Relaxed structures: Au3Cu2

In Au3Cu2, a fraction x of the Au atoms was replaced by Ag. Every composition used one cell of 5 atoms with 3 of these sites, and the atoms and the lattice relaxed.

Au3Cu2 (C2/m), relaxed in OFR2 (VASP):
{"group": "C2/m", "cell": {"a": 8.402, "b": 3.998, "c": 5.859, "beta": 130.48}, "sites": [["Au", "2a", 0, 0, 0], ["Au", "4i", 0.2052, 0, 0.625], ["Cu", "4i", 0.0911, 0.5, 0.7873]]}

Au3Cu2 (C2/m), relaxed in r2SCAN+SOC (our DFT code):
{"group": "C2/m", "cell": {"a": 8.478, "b": 3.994, "c": 5.923, "beta": 130.97}, "sites": [["Au", "2a", 0, 0, 0], ["Au", "4i", 0.2044, 0, 0.6233], ["Cu", "4i", 0.092, 0.5, 0.789]]}

Au3Cu2 (C2/m), relaxed in HSE06 (our DFT code):
{"group": "C2/m", "cell": {"a": 8.662, "b": 3.981, "c": 6.072, "beta": 132.21}, "sites": [["Au", "2a", 0, 0, 0], ["Au", "4i", 0.2023, 0, 0.6171], ["Cu", "4i", 0.0948, 0.5, 0.7931]]}

AgAu2Cu2 (C2/m), relaxed in PBEsol (our DFT code):
{"group": "C2/m", "cell": {"a": 8.36, "b": 4.014, "c": 5.814, "beta": 130.74}, "sites": [["Ag", "2a", 0, 0, 0], ["Au", "4i", 0.2068, 0, 0.626], ["Cu", "4i", 0.0904, 0.5, 0.7842]]}

AgAu2Cu2 (C2/m), relaxed in OFR2 (VASP):
{"group": "C2/m", "cell": {"a": 8.357, "b": 4.033, "c": 5.802, "beta": 130.45}, "sites": [["Ag", "2a", 0, 0, 0], ["Au", "4i", 0.2074, 0, 0.6285], ["Cu", "4i", 0.089, 0.5, 0.7824]]}

AgAu2Cu2 (C2/m), relaxed in r2SCAN+SOC (our DFT code):
{"group": "C2/m", "cell": {"a": 8.379, "b": 4.056, "c": 5.818, "beta": 130.26}, "sites": [["Ag", "2a", 0, 0, 0], ["Au", "4i", 0.207, 0, 0.6285], ["Cu", "4i", 0.0882, 0.5, 0.7816]]}

AgAu2Cu2 (C2/m), relaxed in HSE06 (our DFT code):
{"group": "C2/m", "cell": {"a": 8.611, "b": 4.027, "c": 6.007, "beta": 131.95}, "sites": [["Ag", "2a", 0, 0, 0], ["Au", "4i", 0.2043, 0, 0.6207], ["Cu", "4i", 0.0916, 0.5, 0.7864]]}

Ag2AuCu2 (Cm), relaxed in PBEsol (our DFT code):
{"group": "Cm", "cell": {"a": 8.4, "b": 3.987, "c": 5.857, "beta": 131.49}, "sites": [["Ag", "2a", 0.2058, 0, 0.6199], ["Ag", "2a", 0.4981, 0.5, 0.9989], ["Au", "2a", 0.2957, 0.5, 0.3785], ["Cu", "2a", 0.0941, 0.5, 0.7894], ["Cu", "2a", 0.4062, 0, 0.2133]]}

Ag3Cu2 (C2/m), relaxed in r2SCAN (our DFT code):
{"group": "C2/m", "cell": {"a": 8.502, "b": 3.998, "c": 5.942, "beta": 131.95}, "sites": [["Ag", "2a", 0, 0, 0], ["Ag", "4i", 0.2037, 0, 0.6171], ["Cu", "4i", 0.0982, 0.5, 0.7922]]}

Ag3Cu2 (C2/m), relaxed in PBEsol (our DFT code):
{"group": "C2/m", "cell": {"a": 8.445, "b": 3.953, "c": 5.909, "beta": 132.2}, "sites": [["Ag", "2a", 0, 0, 0], ["Ag", "4i", 0.2033, 0, 0.6156], ["Cu", "4i", 0.0983, 0.5, 0.7931]]}

Ag3Cu2 (C2/m), relaxed in r2SCAN+SOC (our DFT code):
{"group": "C2/m", "cell": {"a": 8.491, "b": 4.001, "c": 5.934, "beta": 131.89}, "sites": [["Ag", "2a", 0, 0, 0], ["Ag", "4i", 0.2039, 0, 0.6173], ["Cu", "4i", 0.098, 0.5, 0.7919]]}

Ag3Cu2 (C2/m), relaxed in HSE06 (our DFT code):
{"group": "C2/m", "cell": {"a": 8.609, "b": 4.043, "c": 6.02, "beta": 132.15}, "sites": [["Ag", "2a", 0, 0, 0], ["Ag", "4i", 0.2033, 0, 0.6154], ["Cu", "4i", 0.098, 0.5, 0.7929]]}

Ag3Cu2 (C2/m), relaxed in vdW-DF-cx (SIESTA):
{"group": "C2/m", "cell": {"a": 8.415, "b": 4.014, "c": 5.876, "beta": 131.39}, "sites": [["Ag", "2a", 0, 0, 0], ["Ag", "4i", 0.2045, 0, 0.6175], ["Cu", "4i", 0.0978, 0.5, 0.7918]]}
